Magnetic moments of Rb2NiAs2O7 (P21212)

The starting structure is that of K2CuP2O7 (P21212), with Cu replaced by Ni, P replaced by As, and K replaced by Rb.

VASP relaxed the atoms and the lattice in PBE+U, with PBE PAW potentials (O, Ni_pv, As, Rb_sv), a 520 eV cutoff, Gaussian smearing of 0.05 eV, U = 6.2 eV on Ni d and 3×3×4 k-points along the computed cell's own vectors. r2SCAN was run once at that geometry, with no U, from the same starting spins. The spins are collinear and spin–orbit coupling is left out, so no moment has an orbital part. An atom's moment is the part within a sphere round it, so the atoms' moments needn't add up to the cell's. In a test, such moments on V to Ni lay typically 0.2 to 0.4 μB from measured ordered moments. In a test, a search of spin orders like the one below ended with antiparallel spins for three in four known antiferromagnets, and with parallel ones for seven in eight ferromagnets.

Computing times, on virtual CPUs of a shared Intel Xeon server
Method | k-points | Work | Runs | Total CPU time
PBE+U (VASP) | 3×3×4 | 1 cell of 24 atoms, relaxed | 4 | 2.3 h
r2SCAN (VASP) | 3×3×4 | 1 cell of 24 atoms, fixed geometry | 1 | 68 min
A total includes any relaxation, mostly from another method's geometry, and further runs for band edges, spin states, other properties or references, whose cells and meshes can differ.

The PBE+U formation energy is against the pure elements, each relaxed by the same method but with no U on Ni. It includes the fitted corrections of Wang et al. (2021) that the Materials Project uses: −0.687 eV for each O and −2.541 eV for each Ni. In a test on known compounds, such values lay typically 0.05 eV per atom from measured enthalpies, and over 0.18 in one case of ten. It doesn't show whether the crystal is stable against other compounds.

The crystal is orthorhombic (P21212). Its 24-atom cell in POSCAR format:
Rb2NiAs2O7
1.0
8.3211 0 0
0 8.5535 0
0 0 6.1443
O Ni As Rb
14 2 4 4
Direct
0 0.5 0.6462
0.5 0 0.3538
0.6823 0.4234 0.6613
0.1823 0.0766 0.3387
0.3177 0.5766 0.6613
0.8177 0.9234 0.3387
0.4163 0.3066 0.3454
0.9163 0.1934 0.6546
0.5837 0.6934 0.3454
0.0837 0.8066 0.6546
0.1473 0.6307 0.2585
0.6473 0.8693 0.7415
0.8527 0.3693 0.2585
0.3527 0.1307 0.7415
0.5 0.5 0.4793
0 0 0.5207
0.1448 0.636 0.5314
0.6448 0.864 0.4686
0.8552 0.364 0.5314
0.3552 0.136 0.4686
0.8383 0.6677 0.01
0.3383 0.8323 0.99
0.1617 0.3323 0.01
0.6617 0.1677 0.99

Spin moments in μB, in the same order of atoms:
PBE+U: 0.00 0.00 0.03 0.03 0.03 0.03 0.03 0.03 0.03 0.03 0.00 0.00 0.00 0.00 1.81 1.81 0.00 0.00 0.00 0.00 0.00 0.00 0.00 0.00
r2SCAN: 0.00 0.00 0.05 0.05 0.05 0.05 0.05 0.05 0.05 0.05 0.00 0.00 0.00 0.00 1.70 1.70 0.00 0.00 0.00 0.00 0.00 0.00 0.00 0.00

Property | Method and value
Net spin moment of the 24-atom cell | PBE+U gives 4.00 μB, r2SCAN gives 4.00 μB
Formation energy | PBE+U gives −1.840 eV/atom
Volume | PBE+U gives 18.22 Å³ per atom

In PBE+U the state given has parallel spins, and a gap at the computed k-points. Its spins started with sizes of 3 μB on Ni. The crystal was first relaxed from a start with parallel spins, and one other pattern of signs was then tried at that geometry. The first state is the one given. The other had antiparallel spins that cancel, and lay within 1 meV per atom of Ni of it, above or below. So small a difference leaves the true order open. The relaxation kept the symmetry of the atoms and their starting spins. Any distortions of under 0.02 Å were then averaged out.